Relaxed structures: VCr3

One point defect at a time was put into VCr3: Cr-on-V antisite; Cr vacancy (next to 8 Cr). The perfect cell has 32 atoms. Its lattice was held, and the atoms relaxed.

VCr3 (P4/mmm), relaxed in r2SCAN+rVV10:
{"group": "P4/mmm", "cell": {"a": 4.036, "c": 2.855}, "sites": [["Cr", "1c", 0.5, 0.5, 0], ["Cr", "2e", 0, 0.5, 0.5], ["V", "1a", 0, 0, 0]]}

A neutral Cr-on-V antisite in VCr3 (P4/mmm), 32-atom cell, relaxed in r2SCAN:
{"group": "I4/mmm", "cell": {"a": 8.092, "c": 11.446}, "sites": [["Cr", "2a", 0, 0, 0], ["Cr", "8f", 0.25, 0.25, 0.25], ["Cr", "8h", 0.2496, 0.2496, 0], ["Cr", "16n", 0, 0.2481, 0.124], ["Cr", "16n", 0, 0.2505, 0.3747], ["V", "2b", 0, 0, 0.5], ["V", "4c", 0, 0.5, 0], ["V", "4d", 0, 0.5, 0.25], ["V", "4e", 0, 0, 0.2497]]}

A neutral Cr-on-V antisite in VCr3 (P4/mmm), 32-atom cell, relaxed in PBEsol:
{"group": "I4/mmm", "cell": {"a": 8.045, "c": 11.384}, "sites": [["Cr", "2a", 0, 0, 0], ["Cr", "8f", 0.25, 0.25, 0.25], ["Cr", "8h", 0.2495, 0.2495, 0], ["Cr", "16n", 0, 0.2483, 0.1242], ["Cr", "16n", 0, 0.2505, 0.3747], ["V", "2b", 0, 0, 0.5], ["V", "4c", 0, 0.5, 0], ["V", "4d", 0, 0.5, 0.25], ["V", "4e", 0, 0, 0.2496]]}

A neutral Cr-on-V antisite in VCr3 (P4/mmm), 32-atom cell, relaxed in r2SCAN+rVV10:
{"group": "I4/mmm", "cell": {"a": 8.072, "c": 11.419}, "sites": [["Cr", "2a", 0, 0, 0], ["Cr", "8f", 0.25, 0.25, 0.25], ["Cr", "8h", 0.2496, 0.2496, 0], ["Cr", "16n", 0, 0.2481, 0.124], ["Cr", "16n", 0, 0.2505, 0.3747], ["V", "2b", 0, 0, 0.5], ["V", "4c", 0, 0.5, 0], ["V", "4d", 0, 0.5, 0.25], ["V", "4e", 0, 0, 0.2497]]}

A neutral Cr vacancy (next to 8 Cr) in VCr3 (P4/mmm), 32-atom cell, relaxed in r2SCAN:
{"group": "I4/mmm", "cell": {"a": 8.092, "c": 11.446}, "sites": [["Cr", "2b", 0, 0, 0.5], ["Cr", "4c", 0, 0.5, 0], ["Cr", "4d", 0, 0.5, 0.25], ["Cr", "4e", 0, 0, 0.2491], ["Cr", "16n", 0, 0.2467, 0.1242], ["Cr", "16n", 0, 0.251, 0.375], ["V", "8f", 0.25, 0.25, 0.25], ["V", "8h", 0.2495, 0.2495, 0]]}

A neutral Cr vacancy (next to 8 Cr) in VCr3 (P4/mmm), 32-atom cell, relaxed in PBEsol:
{"group": "I4/mmm", "cell": {"a": 8.045, "c": 11.384}, "sites": [["Cr", "2b", 0, 0, 0.5], ["Cr", "4c", 0, 0.5, 0], ["Cr", "4d", 0, 0.5, 0.25], ["Cr", "4e", 0, 0, 0.249], ["Cr", "16n", 0, 0.2471, 0.1244], ["Cr", "16n", 0, 0.2507, 0.3752], ["V", "8f", 0.25, 0.25, 0.25], ["V", "8h", 0.2493, 0.2493, 0]]}

A neutral Cr vacancy (next to 8 Cr) in VCr3 (P4/mmm), 32-atom cell, relaxed in r2SCAN+rVV10:
{"group": "I4/mmm", "cell": {"a": 8.072, "c": 11.419}, "sites": [["Cr", "2a", 0, 0, 0], ["Cr", "4c", 0, 0.5, 0], ["Cr", "4d", 0, 0.5, 0.25], ["Cr", "4e", 0, 0, 0.2509], ["Cr", "16n", 0, 0.2466, 0.3758], ["Cr", "16n", 0, 0.251, 0.125], ["V", "8f", 0.25, 0.25, 0.25], ["V", "8h", 0.2495, 0.2495, 0.5]]}
